Orthorhombic NbTiGe2 from first principles

NbTiGe2 was derived from HfTiSi2 (Pmm2; itself made from TiSi by substitution) by replacing Si by Ge, then replacing Hf by Nb.

Method
We optimised the atoms and lattice with plane-wave PBE in GPAW, keeping the symmetry. We then ran r2SCAN+rVV10 (VASP) on the result. For comparison we relaxed it with the machine-learned potential PET-OMAD-S and LDA (Quantum ESPRESSO).

Computing times, on virtual CPUs of a shared server
Method | k-points | One run
PBE (GPAW) | 12×12×5 | 2 min on 2 CPUs
LDA (Quantum ESPRESSO) | 12×12×5 | not given
r2SCAN+rVV10 (VASP) | 12×12×5 | not given
PET-OMAD-S | n/a | under 1 s on 1 CPU
One run is the wall time to compute the 4-atom cell from scratch, at fixed geometry with those k-points, plus any analysis of its bands, orbitals and charges, which differs between methods.

The density of states is a broadened average over interpolated bands, and can be 20% or more from the value at the Fermi level itself. The Fermi velocity is from interpolated bands, which at times puts it 10 to 20% too low.

Properties
Formation energy (eV/atom): PBE gives −0.350, PET-OMAD-S gives −0.421, LDA gives −0.425
Volume per atom (Å³): PBE gives 16.63, PET-OMAD-S gives 16.12, LDA gives 15.64
Bulk modulus (GPa): PET-OMAD-S gives 136
Density of states at E_F (states/eV per atom): PBE gives 0.55, r2SCAN+rVV10 gives 0.46, LDA gives 0.53
Highest phonon at Γ (cm⁻¹): PBE gives 277, PET-OMAD-S gives 295
Mean Fermi velocity (10⁵ m/s): PBE gives 4.0, r2SCAN+rVV10 gives 4.5, LDA gives 4.1

It has no band gap in PBE, and the states at the Fermi level are mainly Ti d and Nb d.

Stability
At 0 K, PBE finds no imaginary vibration at the zone centre, though PET-OMAD-S finds it unstable, with imaginary vibration at the zone centre (down to 33i cm⁻¹).

Structure
data_NbTiGe2
_symmetry_space_group_name_H-M 'Cmmm'
_symmetry_Int_Tables_number 65
_cell_length_a 3.639
_cell_length_b 4.769
_cell_length_c 7.665
_cell_angle_alpha 90
_cell_angle_beta 90
_cell_angle_gamma 90
loop_
_atom_site_label
_atom_site_fract_x
_atom_site_fract_y
_atom_site_fract_z
Ge1 0 0.5 0.2562
Ti1 0 0 0.5
Nb1 0 0 0